Relaxed structures: Rh5RuAl6

In Rh5RuAl6, every Rh atom was replaced by Co, Ni or Cu. Each began in the structure of Rh5RuAl6, and the atoms and the lattice relaxed within its symmetry.

Rh5RuAl6 (Cmmm), relaxed in vdW-DF3-opt1 (Quantum ESPRESSO):
{"group": "Cmmm", "cell": {"a": 4.212, "b": 12.62, "c": 5.961}, "sites": [["Al", "4l", 0, 0.5, 0.2532], ["Al", "8n", 0, 0.1652, 0.2519], ["Rh", "2a", 0, 0, 0], ["Rh", "4i", 0, 0.3323, 0], ["Rh", "4j", 0, 0.3319, 0.5], ["Ru", "2d", 0, 0, 0.5]]}

Rh5RuAl6 (Cmmm), relaxed in LDA (VASP):
{"group": "Cmmm", "cell": {"a": 4.178, "b": 12.518, "c": 5.911}, "sites": [["Al", "4l", 0, 0.5, 0.253], ["Al", "8n", 0, 0.1653, 0.2518], ["Rh", "2a", 0, 0, 0], ["Rh", "4i", 0, 0.3323, 0], ["Rh", "4j", 0, 0.3319, 0.5], ["Ru", "2d", 0, 0, 0.5]]}

Rh5RuAl6 (Cmmm), relaxed in WC (SIESTA):
{"group": "Cmmm", "cell": {"a": 4.217, "b": 12.641, "c": 5.969}, "sites": [["Al", "4l", 0, 0.5, 0.2531], ["Al", "8n", 0, 0.1653, 0.2519], ["Rh", "2a", 0, 0, 0], ["Rh", "4i", 0, 0.3323, 0], ["Rh", "4j", 0, 0.3318, 0.5], ["Ru", "2d", 0, 0, 0.5]]}

Co5RuAl6 (Cmmm), relaxed in PBEsol (our DFT code):
{"group": "Cmmm", "cell": {"a": 4.032, "b": 12.1, "c": 5.71}, "sites": [["Al", "4l", 0, 0.5, 0.2446], ["Al", "8n", 0, 0.1685, 0.2487], ["Co", "2a", 0, 0, 0], ["Co", "4i", 0, 0.3323, 0], ["Co", "4j", 0, 0.3315, 0.5], ["Ru", "2d", 0, 0, 0.5]]}

Co5RuAl6 (Cmmm), relaxed in vdW-DF3-opt1 (Quantum ESPRESSO):
{"group": "Cmmm", "cell": {"a": 4.032, "b": 12.103, "c": 5.712}, "sites": [["Al", "4l", 0, 0.5, 0.2443], ["Al", "8n", 0, 0.1686, 0.2486], ["Co", "2a", 0, 0, 0], ["Co", "4i", 0, 0.3323, 0], ["Co", "4j", 0, 0.3313, 0.5], ["Ru", "2d", 0, 0, 0.5]]}

Ni5RuAl6 (Cmmm), relaxed in r2SCAN (our DFT code):
{"group": "Cmmm", "cell": {"a": 4.09, "b": 12.291, "c": 5.741}, "sites": [["Al", "4l", 0, 0.5, 0.2436], ["Al", "8n", 0, 0.1684, 0.2471], ["Ni", "2a", 0, 0, 0], ["Ni", "4i", 0, 0.3316, 0], ["Ni", "4j", 0, 0.3333, 0.5], ["Ru", "2d", 0, 0, 0.5]]}

Ni5RuAl6 (Cmmm), relaxed in PBEsol (our DFT code):
{"group": "Cmmm", "cell": {"a": 4.088, "b": 12.285, "c": 5.736}, "sites": [["Al", "4l", 0, 0.5, 0.2436], ["Al", "8n", 0, 0.1684, 0.2475], ["Ni", "2a", 0, 0, 0], ["Ni", "4i", 0, 0.3315, 0], ["Ni", "4j", 0, 0.3336, 0.5], ["Ru", "2d", 0, 0, 0.5]]}

Ni5RuAl6 (Cmmm), relaxed in vdW-DF3-opt1 (Quantum ESPRESSO):
{"group": "Cmmm", "cell": {"a": 4.093, "b": 12.304, "c": 5.738}, "sites": [["Al", "4l", 0, 0.5, 0.2433], ["Al", "8n", 0, 0.1685, 0.2474], ["Ni", "2a", 0, 0, 0], ["Ni", "4i", 0, 0.3315, 0], ["Ni", "4j", 0, 0.3335, 0.5], ["Ru", "2d", 0, 0, 0.5]]}

Cu5RuAl6 (Cmmm), relaxed in PBEsol (our DFT code):
{"group": "Cmmm", "cell": {"a": 4.172, "b": 12.635, "c": 5.878}, "sites": [["Al", "4l", 0, 0.5, 0.2455], ["Al", "8n", 0, 0.1669, 0.2551], ["Cu", "2a", 0, 0, 0], ["Cu", "4i", 0, 0.3268, 0], ["Cu", "4j", 0, 0.3396, 0.5], ["Ru", "2d", 0, 0, 0.5]]}

Cu5RuAl6 (Cmmm), relaxed in vdW-DF3-opt1 (Quantum ESPRESSO):
{"group": "Cmmm", "cell": {"a": 4.174, "b": 12.651, "c": 5.879}, "sites": [["Al", "4l", 0, 0.5, 0.2447], ["Al", "8n", 0, 0.1671, 0.2552], ["Cu", "2a", 0, 0, 0], ["Cu", "4i", 0, 0.3267, 0], ["Cu", "4j", 0, 0.3397, 0.5], ["Ru", "2d", 0, 0, 0.5]]}

Cu5RuAl6 (Cmmm), relaxed in LDA (VASP):
{"group": "Cmmm", "cell": {"a": 4.137, "b": 12.539, "c": 5.834}, "sites": [["Al", "4l", 0, 0.5, 0.2445], ["Al", "8n", 0, 0.1672, 0.2549], ["Cu", "2a", 0, 0, 0], ["Cu", "4i", 0, 0.3267, 0], ["Cu", "4j", 0, 0.3398, 0.5], ["Ru", "2d", 0, 0, 0.5]]}

Cu5RuAl6 (Cmmm), relaxed in HSE06 (our DFT code):
{"group": "Cmmm", "cell": {"a": 4.202, "b": 12.713, "c": 5.915}, "sites": [["Al", "4l", 0, 0.5, 0.249], ["Al", "8n", 0, 0.1657, 0.256], ["Cu", "2a", 0, 0, 0], ["Cu", "4i", 0, 0.3257, 0], ["Cu", "4j", 0, 0.3392, 0.5], ["Ru", "2d", 0, 0, 0.5]]}

Cu5RuAl6 (Cmmm), relaxed in WC (SIESTA):
{"group": "Cmmm", "cell": {"a": 4.193, "b": 12.689, "c": 5.896}, "sites": [["Al", "4l", 0, 0.5, 0.2455], ["Al", "8n", 0, 0.1669, 0.255], ["Cu", "2a", 0, 0, 0], ["Cu", "4i", 0, 0.3272, 0], ["Cu", "4j", 0, 0.339, 0.5], ["Ru", "2d", 0, 0, 0.5]]}

Co5RuAl6 (Cmmm), held on the lattice of Rh5RuAl6, relaxed in r2SCAN (our DFT code):
{"group": "Cmmm", "cell": {"a": 4.209, "b": 12.614, "c": 5.955}, "sites": [["Al", "4l", 0, 0.5, 0.2471], ["Al", "8n", 0, 0.1677, 0.2499], ["Co", "2a", 0, 0, 0], ["Co", "4i", 0, 0.3317, 0], ["Co", "4j", 0, 0.3308, 0.5], ["Ru", "2d", 0, 0, 0.5]]}

Co5RuAl6 (Cmmm), held on the lattice of Rh5RuAl6, relaxed in PBEsol (our DFT code):
{"group": "Cmmm", "cell": {"a": 4.201, "b": 12.588, "c": 5.944}, "sites": [["Al", "4l", 0, 0.5, 0.2462], ["Al", "8n", 0, 0.1679, 0.2496], ["Co", "2a", 0, 0, 0], ["Co", "4i", 0, 0.3317, 0], ["Co", "4j", 0, 0.3313, 0.5], ["Ru", "2d", 0, 0, 0.5]]}

Co5RuAl6 (Cmmm), held on the lattice of Rh5RuAl6, relaxed in vdW-DF3-opt1 (Quantum ESPRESSO):
{"group": "Cmmm", "cell": {"a": 4.212, "b": 12.62, "c": 5.961}, "sites": [["Al", "4l", 0, 0.5, 0.246], ["Al", "8n", 0, 0.168, 0.2496], ["Co", "2a", 0, 0, 0], ["Co", "4i", 0, 0.3317, 0], ["Co", "4j", 0, 0.331, 0.5], ["Ru", "2d", 0, 0, 0.5]]}
